Computed properties of Hf8Mo4CN3 (P-3m1)

Hf8Mo4CN3 was built from Zr8Mo4CN3 (P-3m1; itself made from Ti8Al4CN3 by substitution) by replacing Zr by Hf.

Structure relaxed by r2SCAN in our DFT code. Relaxed separately: PBEsol (our DFT code) and the machine-learned potential PET-OMAD-S.

Computing times, on virtual CPUs of a shared Intel Xeon (Granite Rapids) server
Method | k-points | One run
r2SCAN (our DFT code) | 12×12×1 | 1.8 min on 2 CPUs
r2SCAN (VASP) | 12×12×1 | not given
PBEsol (our DFT code) | 12×12×1 | 2.5 min on 1 CPU
r2SCAN+D3(BJ)-ATM+SOC (our DFT code) | 12×12×1 | 11 min on 4 CPUs
PET-OMAD-S | n/a | under 1 s on 1 CPU
One run is the wall time to compute the 16-atom cell from scratch, at fixed geometry with those k-points, plus any analysis of its bands, orbitals and charges, which differs between methods.

A machine-learned potential finds that this structure, once disturbed, distorts and gains at least 31 meV per atom. The density of states is a broadened average over interpolated bands, and can be 20% or more from the value at the Fermi level itself. The formation energy's elemental references include diamond-cubic C.

Property | r2SCAN | PBEsol | PET-OMAD-S
Formation energy (eV/atom) | −0.671 | −0.652 | −0.671
Volume per atom (Å³) | 15.58 | 15.23 | 15.24
Density of states within 0.4 eV of E_F (states/eV per atom) | 0.81 | 0.85 | n/a
Highest phonon at Γ (cm⁻¹) | n/a | 563 | 607

It has no band gap in r2SCAN, and the states at the Fermi level are mainly Mo d and Hf d.

At 0 K, PBEsol finds a vibration that is very soft or unstable.

Trigonal, P-3m1 (No. 164), with a = 3.138 Å, c = 29.227 Å
C 1b (0, 0, 1/2)
N 1a (0, 0, 0), 2c (0, 0, 0.2492)
Hf 2d (2/3, 1/3, 0.4540), 2d (1/3, 2/3, 0.0463), 2d (2/3, 1/3, 0.2952), 2d (1/3, 2/3, 0.2028)
Mo 2d (1/3, 2/3, 0.3736), 2d (2/3, 1/3, 0.1245)